Relaxed structures: YHfZr2

One point defect at a time was put into YHfZr2: Zr-on-Y antisite (site 1 of 3); Zr vacancy (site 2 of 6); Hf interstitial. The perfect cell has 48 atoms. Its lattice was held, and the atoms relaxed.

A neutral Zr-on-Y antisite (site 1 of 3) in YHfZr2 (P3m1), 48-atom cell, relaxed in PBE:
{"group": "P3m1", "cell": {"a": 6.611, "c": 31.626}, "sites": [["Hf", "1a", 0, 0, 0.0892], ["Hf", "1a", 0, 0, 0.2486], ["Hf", "1a", 0, 0, 0.5796], ["Hf", "3d", 0.0002, 0.5001, 0.0891], ["Hf", "3d", 0.5007, 0.0014, 0.249], ["Hf", "3d", 0.5007, 0.0014, 0.5792], ["Y", "1a", 0, 0, 0.7474], ["Y", "1a", 0, 0, 0.9214], ["Y", "3d", 0, 0.5, 0.9214], ["Y", "3d", 0.0001, 0.5, 0.4138], ["Y", "3d", 0.0001, 0.5001, 0.7475], ["Zr", "1a", 0, 0, 0.4137], ["Zr", "1b", "1/3", "2/3", 0.011], ["Zr", "1b", "1/3", "2/3", 0.1692], ["Zr", "1b", "1/3", "2/3", 0.3264], ["Zr", "1b", "1/3", "2/3", 0.5011], ["Zr", "1b", "1/3", "2/3", 0.6577], ["Zr", "1b", "1/3", "2/3", 0.8345], ["Zr", "3d", 0.3267, 0.1633, 0.4999], ["Zr", "3d", 0.3271, 0.1636, 0.3277], ["Zr", "3d", 0.3334, 0.1667, 0.011], ["Zr", "3d", 0.3336, 0.1668, 0.8344], ["Zr", "3d", 0.3339, 0.167, 0.1691], ["Zr", "3d", 0.334, 0.167, 0.6578]]}

A neutral Zr vacancy (site 2 of 6) in YHfZr2 (P3m1), 48-atom cell, relaxed in PBE:
{"group": "P3m1", "cell": {"a": 6.611, "c": 31.626}, "sites": [["Hf", "1c", "2/3", "1/3", 0.0883], ["Hf", "1c", "2/3", "1/3", 0.2475], ["Hf", "1c", "2/3", "1/3", 0.5803], ["Hf", "3d", 0.1658, 0.3315, 0.2447], ["Hf", "3d", 0.1659, 0.3318, 0.0912], ["Hf", "3d", 0.1665, 0.333, 0.5801], ["Y", "1c", "2/3", "1/3", 0.4127], ["Y", "1c", "2/3", "1/3", 0.7487], ["Y", "1c", "2/3", "1/3", 0.9227], ["Y", "3d", 0.1667, 0.3333, 0.4123], ["Y", "3d", 0.1667, 0.3333, 0.7489], ["Y", "3d", 0.1669, 0.3337, 0.9229], ["Zr", "1a", 0, 0, 0.0153], ["Zr", "1a", 0, 0, 0.3207], ["Zr", "1a", 0, 0, 0.5008], ["Zr", "1a", 0, 0, 0.6588], ["Zr", "1a", 0, 0, 0.8362], ["Zr", "3d", 0.0003, 0.5002, 0.6589], ["Zr", "3d", 0.0043, 0.5021, 0.3239], ["Zr", "3d", 0.0052, 0.5026, 0.0119], ["Zr", "3d", 0.5001, 0.0001, 0.8357], ["Zr", "3d", 0.5003, 0.0005, 0.5014], ["Zr", "3d", 0.5089, 0.0179, 0.168]]}

A neutral Hf interstitial in YHfZr2 (P3m1), 48-atom cell, relaxed in PBE:
49
Lattice="6.6112 0 0 -3.3056 5.7255 0 0 0 31.6263" pbc="T T T"
Zr 0.045 0.026 0.439
Zr -1.595 2.896 0.443
Zr 3.364 0.025 0.454
Zr 1.704 2.901 0.454
Hf 0.048 1.935 2.858
Hf 3.356 1.937 2.862
Hf -1.606 4.8 2.858
Hf 1.702 4.8 2.858
Zr 0.044 0.025 5.33
Zr 3.35 0.027 5.332
Zr -1.608 2.889 5.324
Zr 1.698 2.888 5.332
Hf 0.039 1.931 7.793
Hf 3.344 1.931 7.795
Hf -1.614 4.794 7.793
Hf 1.691 4.793 7.791
Zr 0.034 0.019 10.213
Zr 3.343 0.02 10.214
Zr -1.616 2.884 10.211
Zr 1.688 2.885 10.214
Y 0.034 1.925 12.92
Y 3.335 1.925 12.924
Y -1.622 4.793 12.92
Y 1.684 4.789 12.909
Zr 0.012 0.007 15.624
Zr 3.344 0.007 15.628
Zr -1.622 2.88 15.603
Zr 1.678 2.892 15.628
Hf -0.003 1.932 18.055
Hf 3.353 1.936 18.051
Hf -1.634 4.756 18.055
Hf 1.676 4.784 18.065
Hf 0.113 0.065 20.428
Zr 3.218 0.08 20.443
Zr 1.678 2.746 20.443
Zr -1.634 2.873 20.601
Zr 1.62 4.753 22.278
Y -0.024 1.884 23.49
Y -1.686 4.762 23.49
Y 3.284 1.896 23.605
Y 1.608 4.745 24.829
Zr -1.576 2.907 26.508
Zr 0.213 0.123 26.687
Zr 3.227 0.155 26.781
Zr 1.748 2.717 26.781
Y 0.041 1.941 29.332
Y -1.604 4.79 29.332
Y 1.714 4.806 29.257
Y 3.389 1.957 29.388
